La3Fe2NiZn (Amm2)

The starting structure is that of La3Ni3Zn (Cmcm), with the Ni on one of its sites replaced by Fe.

VASP relaxed the atoms and the lattice in PBE, with PBE PAW potentials (Fe_pv, Ni_pv, Zn, La), a 520 eV cutoff, Gaussian smearing of 0.1 eV and 6×6×1 k-points along the computed cell's own vectors. The spins are collinear and spin–orbit coupling is left out, so no moment has an orbital part. An atom's moment is the part within a sphere round it, so the atoms' moments needn't add up to the cell's. In a test, such moments on V to Ni lay typically 0.2 to 0.4 μB from measured ordered moments. In a test, a search of spin orders like the one below ended with antiparallel spins for three in four known antiferromagnets, and with parallel ones for seven in eight ferromagnets.

Computing times, on virtual CPUs of a shared Intel Xeon server
Method | k-points | Work | Runs | Total CPU time
PBE (VASP) | 6×6×1 | 1 cell of 28 atoms, relaxed | 12 | 34 h
A total includes any relaxation, mostly from another method's geometry, and further runs for band edges, spin states, other properties or references, whose cells and meshes can differ.

The relaxed crystal lies within 0.1 Å of the higher symmetry Cmcm. In a test of crystals so near a higher symmetry, about one in twenty had stopped over 1 meV per atom short of its minimum. The PBE formation energy is against the pure elements, each relaxed by the same method, and has no fitted corrections. In a test on known compounds, such values lay typically 0.05 eV per atom from measured enthalpies, and over 0.18 in one case of ten. It doesn't show whether the crystal is stable against other compounds.

The crystal is orthorhombic (Amm2). Its 28-atom cell in fractional coordinates:
a, b, c = 4.478, 5.595, 26.473 Å; α, β, γ = 90°, 90°, 113.59°
Fe 0.5653 0.1305 0.7899
Fe 0.4339 0.8678 0.7093
Fe 0.4339 0.8678 0.5407
Fe 0.5653 0.1305 0.9601
Fe 0.5653 0.1305 0.2899
Fe 0.4339 0.8678 0.2093
Fe 0.4339 0.8678 0.0407
Fe 0.5653 0.1305 0.4601
Ni 0.3154 0.6308 0.625
Ni 0.6842 0.3684 0.875
Ni 0.3154 0.6308 0.125
Ni 0.6842 0.3684 0.375
Zn 0.0001 0.0001 0.0001
Zn 0.0001 0.0001 0.7499
Zn 0.0001 0.0001 0.5001
Zn 0.0001 0.0001 0.2499
La 0.7145 0.4291 0.5515
La 0.2857 0.5713 0.9482
La 0.9967 0.9933 0.875
La 0.0049 0.0099 0.625
La 0.2857 0.5713 0.8018
La 0.7145 0.4291 0.6985
La 0.7145 0.4291 0.0515
La 0.2857 0.5713 0.4482
La 0.9967 0.9933 0.375
La 0.0049 0.0099 0.125
La 0.2857 0.5713 0.3018
La 0.7145 0.4291 0.1985

Spin moments in μB, in the same order of atoms:
PBE: 1.97 1.99 1.99 −1.97 −1.97 −1.99 −1.99 1.97 0.18 0.00 −0.18 0.00 0.05 −0.05 −0.05 0.05 −0.14 0.15 0.00 −0.09 −0.15 −0.14 0.14 −0.15 0.00 0.09 0.15 0.14

Property | Method and value
Net spin moment of the 28-atom cell | PBE gives 0.00 μB
Formation energy | PBE gives −0.082 eV/atom
Volume | PBE gives 21.71 Å³ per atom

In PBE the state given has antiparallel spins that cancel, and no gap or one of under 0.1 eV. Its spins started with sizes of 3 μB on Fe. The cell was doubled to hold this order. The crystal was first relaxed from a start with parallel spins, and two other patterns of signs were then tried at that geometry. The lower lay 4 meV per atom of Fe below the first state, so it was relaxed in its turn and is the one given. The first had parallel spins, with a net moment of 13.79 μB for this cell. So small a difference leaves the true order open. The relaxation kept the symmetry of the atoms and their starting spins. Any distortions of under 0.02 Å were then averaged out. The crystal started in the space group Cmcm and ended in Amm2. That change may belong to this one state at 0 K, and need not be seen in a sample.